Magnetic moments of Sr4Y2Fe2O9 (Fmmm)

The starting structure is that of Ba4Sc2Cu2O9 (Fmmm), with Cu replaced by Fe, Ba replaced by Sr, and Sc replaced by Y.

VASP relaxed the atoms and the lattice in PBE+U, with PBE PAW potentials (O, Fe_pv, Sr_sv, Y_sv), a 520 eV cutoff, Gaussian smearing of 0.05 eV, U = 5.3 eV on Fe d and 4×4×4 k-points along the computed cell's own vectors. r2SCAN was run once at that geometry, with no U, from the same starting spins. The spins are collinear and spin–orbit coupling is left out, so no moment has an orbital part. An atom's moment is the part within a sphere round it, so the atoms' moments needn't add up to the cell's. In a test, such moments on V to Ni lay typically 0.2 to 0.4 μB from measured ordered moments. In a test, a search of spin orders like the one below ended with antiparallel spins for three in four known antiferromagnets, and with parallel ones for seven in eight ferromagnets.

Computing times, on virtual CPUs of a shared server
Method | k-points | Work | Runs | Total CPU time
PBE+U (VASP) | 4×4×4 | 1 cell of 17 atoms, relaxed | 7 | 2.5 h
r2SCAN (VASP) | 4×4×4 | 1 cell of 17 atoms, fixed geometry | 1 | 43 min
A total includes any relaxation, mostly from another method's geometry, and further runs for band edges, spin states, other properties or references, whose cells and meshes can differ.

A machine-learned potential finds that the relaxed structure, once disturbed, distorts and gains about 44 meV per atom or more. The PBE+U formation energy is against the pure elements, each relaxed by the same method but with no U on Fe. It includes the fitted corrections of Wang et al. (2021) that the Materials Project uses: −0.687 eV for each O and −2.256 eV for each Fe. In a test on known compounds, such values lay typically 0.05 eV per atom from measured enthalpies, and over 0.18 in one case of ten. It doesn't show whether the crystal is stable against other compounds.

The crystal is orthorhombic (Fmmm). Its 17-atom cell in extended XYZ format, in Å:
17
Lattice="0 4.3879 7.8277 4.2853 0 7.8277 4.2853 4.3879 0" pbc="T T T"
O 4.285 7.207 9.494
O 4.285 1.568 9.494
O 4.285 7.207 6.161
O 4.285 1.568 6.161
O 4.285 4.388 11.296
O 4.285 4.388 4.359
O 2.143 2.194 3.914
O 6.428 6.582 11.741
O 4.285 4.388 7.828
Fe 4.285 6.32 7.828
Fe 4.285 2.456 7.828
Sr 1.994 4.388 9.978
Sr 6.577 4.388 9.978
Sr 1.994 4.388 5.677
Sr 6.577 4.388 5.677
Y 0 2.194 3.914
Y 4.285 2.194 3.914

Spin moments in μB, in the same order of atoms:
PBE+U: 0.08 −0.08 0.08 −0.08 0.00 0.00 0.00 0.00 0.00 3.68 −3.68 0.00 0.00 0.00 0.00 0.00 0.00
r2SCAN: 0.14 −0.14 0.14 −0.14 0.00 0.00 0.00 0.00 0.00 3.54 −3.54 0.00 0.00 0.00 0.00 0.00 0.00

Net spin moment of the 17-atom cell: PBE+U gives 0.00 μB, r2SCAN gives 0.00 μB
Formation energy: PBE+U gives −2.888 eV/atom
Volume: PBE+U gives 17.32 Å³ per atom

In PBE+U the state given has antiparallel spins that cancel, and a gap at the computed k-points. Its spins started with sizes of 5 μB on Fe. The crystal was first relaxed from a start with parallel spins, and one other pattern of signs was then tried at that geometry. That lay 40 meV per atom of Fe below the first state, so it was relaxed in its turn and is the one given. The first had parallel spins, with a net moment of 8.00 μB for this cell. An order that wasn't tried may lie lower. The relaxation kept the symmetry of the atoms and their starting spins. Any distortions of under 0.02 Å were then averaged out.